VRuPd2 (P4/mmm)

VRuPd2 was modelled from VRuCo2 (P4/mmm) by replacing Co by Pd.

The geometry is from PBEsol (VASP, 500 eV cutoff) under symmetry constraints. Single-point runs followed with the hybrid HSE06 (VASP). Values from the machine-learned potential PET-OMat-S and r2SCAN (VASP) follow a separate relaxation.

Computing times, on virtual CPUs of a shared Intel Xeon server
Method | k-points | One run
PBEsol (VASP) | 10×10×10 | not given
r2SCAN (VASP) | 10×10×10 | not given
r2SCAN+SOC (VASP) | 10×10×10 | not given
TM (VASP) | 10×10×10 | not given
HSE06 (VASP) | 10×10×10 | not given
HSEsol (VASP) | 10×10×10 | not given
RPA@PBEsol (VASP) | n/a | not given
PET-OMat-S | n/a | under 1 s on 1 CPU
PBEsol+DMFT (w2dynamics) | 16×16×16 | 17 min on 8 CPUs
One run is the wall time to compute the 4-atom cell from scratch, at fixed geometry with those k-points, plus any analysis of its bands, orbitals and charges, which differs between methods. HSE06 (VASP) takes its exact exchange from every second k-point along each axis. HSEsol (VASP) takes its exact exchange from every second k-point along each axis. The RPA's time for a cell covers about twenty starts of its program, on the primitive cell and several k-meshes, which count as one run. DMFT's k-points and times are for primitive cells, which can have fewer atoms, and one run covers its bands and all the iterations of its loop.

A machine-learned potential finds that this structure, once disturbed, distorts and gains at least 26 meV per atom. PBEsol: This metal's phonons change too much with the k-mesh or smearing to give. The Fermi velocity is from interpolated bands, which at times puts it 10 to 20% too low. HSE06 tends to make a metal's bands too wide and its moments too large, so a GGA is often nearer to measurement. The density of states is a broadened average over interpolated bands, and can be 20% or more from the value at the Fermi level itself.

{"space_group": "P4/mmm (No. 123)", "abc_angstrom": [3.73, 3.73, 3.935], "angles": [90, 90, 90], "sites": [["V", "1a", 0, 0, 0], ["Pd", "2e", 0, 0.5, 0.5], ["Ru", "1c", 0.5, 0.5, 0]]}

At 0 K, PET-OMat-S finds it unstable, with imaginary vibration at the zone centre (down to 63i cm⁻¹). The RPA's numerical error is about 5 meV per atom in a crystal with a clear gap and 15 in one without (40 in a magnetic metal), or at times three times that, so it doesn't resolve smaller differences. In RPA@PBEsol (VASP), at the PBEsol geometry and so with some strain energy, this crystal's formation energy from the elements is −0.162 eV/atom.

Property | PBEsol | HSE06 | PET-OMat-S | r2SCAN
Formation energy (eV/atom) | −0.141 | n/a | −0.125 | −0.126
Volume per atom (Å³) | 13.69 | n/a | 14.24 | 13.98
Bulk modulus (GPa) | 253 | n/a | 213 | 244
Density of states at E_F (states/eV per atom) | 0.87 | 0.55 | n/a | 0.84
Shear modulus (GPa) | 128 | n/a | 112 | 119
Debye temperature from elasticity (K) | 471 | n/a | 444 | 457
Mean Fermi velocity (10⁵ m/s) | 3.0 | 4.9 | n/a | 3.1

It has no band gap in PBEsol, and the states at the Fermi level are mainly Pd d, V d and Ru d. It has none in HSE06 or HSEsol either. Dynamical mean-field theory (PBEsol+DMFT in w2dynamics; U = 5.1 eV and J = 0.7 eV on Pd d; U = 4.7 eV and J = 0.62 eV on Ru d; U = 4.9 eV and J = 0.64 eV on V d) describes the paramagnet at 600 K. Such results depend on U and J. The paramagnet is a Fermi liquid. It has a mass enhancement of 1.2 and no large unscreened d moment.